Computed properties of ScTiCu (P4/nmm)

The starting structure is a calculated one from the Open Quantum Materials Database.

We optimised the atoms and lattice with plane-wave r2SCAN in our DFT code, keeping the symmetry. For comparison we relaxed it with the hybrid HSE06 (our DFT code).

Computing times, on virtual CPUs of a shared AMD EPYC server
Method | k-points | One run
r2SCAN (our DFT code) | 12×12×3 | 35 s on 1 CPU
r2SCAN+SOC (our DFT code) | 12×12×3 | 81 s on 1 CPU
HSE06 (our DFT code) | 10×10×3 | 37 s on 4 CPUs
HISS (our DFT code) | 10×10×3 | 40 s on 4 CPUs
PBEsol+DMFT (w2dynamics) | 14×14×4 | not given
One run is the wall time to compute the 6-atom cell from scratch, at fixed geometry with those k-points, plus any analysis of its bands, orbitals and charges, which differs between methods. DMFT's k-points and times are for primitive cells, which can have fewer atoms, and one run covers its bands and all the iterations of its loop.

The plasma energy is the unscreened one, from the bands' slopes on the Fermi surface, which was sampled on a fine grid of its own, and not on the k-mesh. It is not the plasmon's energy, which is shifted by transitions between bands. Among metals that have been measured, Drude fits to optical data mostly come within 10% of such values for simple and noble metals. They are up to about 40% lower for transition metals and their compounds, and lower still for strongly correlated ones. The mean over directions is a root mean square. The resistivity is only the part that phonons cause in a perfect, ordered crystal, by the Boltzmann equation with harmonic phonons and no thermal expansion. In tests, half of 74 compounds measured 1.1 to 2 times r2SCAN's value, or 1.2 to 2.1 times PBEsol's, in part from their defects. A quarter measured more, carbides often several times as much, and a few about a third less than was computed. With a mean free path under about 3 nm a real metal's resistivity begins to saturate. That is left out, and may be why PBEsol puts titanium's and vanadium's about 25% high. Vanadium's is 60% high in r2SCAN, which makes its coupling too strong. The mean over directions is the inverse of the mean conductivity, and is near a polycrystal's value. HSE06 tends to make a metal's bands too wide and its moments too large, so a GGA is often nearer to measurement.

The crystal is tetragonal (P4/nmm). Its primitive cell in fractional coordinates:
a, b, c = 3.085, 3.085, 10.941 Å; α, β, γ = 90°, 90°, 90°
Sc 0.5 0 0.1192
Sc 0 0.5 0.8808
Ti 0.5 0 0.4206
Ti 0 0.5 0.5794
Cu 0.5 0 0.7146
Cu 0 0.5 0.2854

At 0 K, r2SCAN finds no imaginary vibration in a supercell of 192 atoms.

Property | r2SCAN | HSE06
Formation energy (eV/atom) | −0.114 | −0.088
Volume per atom (Å³) | 17.36 | 17.53
Resistivity from phonons at 300 K (mean over directions), in μΩ cm | 67.9 | n/a
Drude plasma energy (mean over directions), in eV | 3.86 | n/a

It has no band gap in r2SCAN, and the states at the Fermi level are mainly Sc d and Ti d. It has none in HSE06 or HISS either. Local-orbital LDA in the program SIESTA disagrees on the volume per atom, giving 16.06 Å³. Dynamical mean-field theory (PBEsol+DMFT in w2dynamics; U = 3.7 eV and J = 0.57 eV on Ti d) describes the paramagnet at 600 K. Such results depend on U and J. The paramagnet is a Fermi liquid. It has a mass enhancement of 1.1 and no large unscreened d moment.